Relaxed structures: Ti3Ga

The crystal structure of Ti3Ga was changed from P63/mmc to I4/mmm or Fm-3m. The composition was held, and the atoms and the lattice relaxed within each structure's symmetry.

Ti3Ga (Fm-3m), spin-polarized, relaxed in PBEsol (GPAW):
{"group": "Fm-3m", "cell": {"a": 6.324}, "sites": [["Ga", "4b", 0, 0, 0.5], ["Ti", "4a", 0, 0, 0], ["Ti", "8c", 0.25, 0.25, 0.25]]}
